Ag5AsS4 (Cmc21)

This crystal was built from Ag5SbS4 (Cmc21) by replacing Sb by As.

How was it computed?
Structure relaxed by PBEsol in the program VASP. Also run on that structure: the hybrid HSEsol (VASP) and TPSS (VASP). Relaxed separately: the machine-learned potential MACE-MPA-0.

Computing times, on virtual CPUs of a shared server
Method | k-points | One run
PBEsol (VASP) | 3×3×3 | 3.6 min on 2 CPUs
TPSS (VASP) | 3×3×3 | 3.8 min on 8 CPUs
HSEsol (VASP) | 2×2×2 | 11 min on 12 CPUs
MACE-MPA-0 | n/a | under 1 s on 1 CPU
One run is the wall time to compute the 20-atom cell from scratch, at fixed geometry with those k-points, plus any analysis of its bands, orbitals and charges, which differs between methods.

The formation energy's elemental references include the S8 molecule.

Where are the atoms?
data_Ag5AsS4
_symmetry_space_group_name_H-M 'Cmc21'
_symmetry_Int_Tables_number 36
_cell_length_a 7.537
_cell_length_b 11.896
_cell_length_c 8.752
_cell_angle_alpha 90
_cell_angle_beta 90
_cell_angle_gamma 90
loop_
_atom_site_label
_atom_site_fract_x
_atom_site_fract_y
_atom_site_fract_z
S1 0.2255 0.2664 0.2284
S2 0 0.5116 0.2989
S3 0 0.0273 0.4794
Ag1 0.1957 0.0545 0.177
Ag2 0.3133 0.1286 0.4836
Ag3 0 0.1496 0.837
As1 0 0.3267 0.3811

As has 3 S at 2.28 to 2.31 Å.

What is known of its stability?
At 0 K, MACE-MPA-0 finds no imaginary vibration in a supercell of 80 atoms.

What does the calculation predict?
Band gap (eV): PBEsol gives 0.69, HSEsol gives 1.66, TPSS gives 0.84
Formation energy (eV/atom): PBEsol gives −0.077, MACE-MPA-0 gives −0.082
Volume per atom (Å³): PBEsol gives 19.62, MACE-MPA-0 gives 21.91
Bulk modulus (GPa): MACE-MPA-0 gives 20
Harmonic-mean electron mass (m_e): PBEsol gives 0.221
Harmonic-mean hole mass (m_e): PBEsol gives 0.91

In PBEsol the gap is direct; the valence edge is mainly S p and Ag d.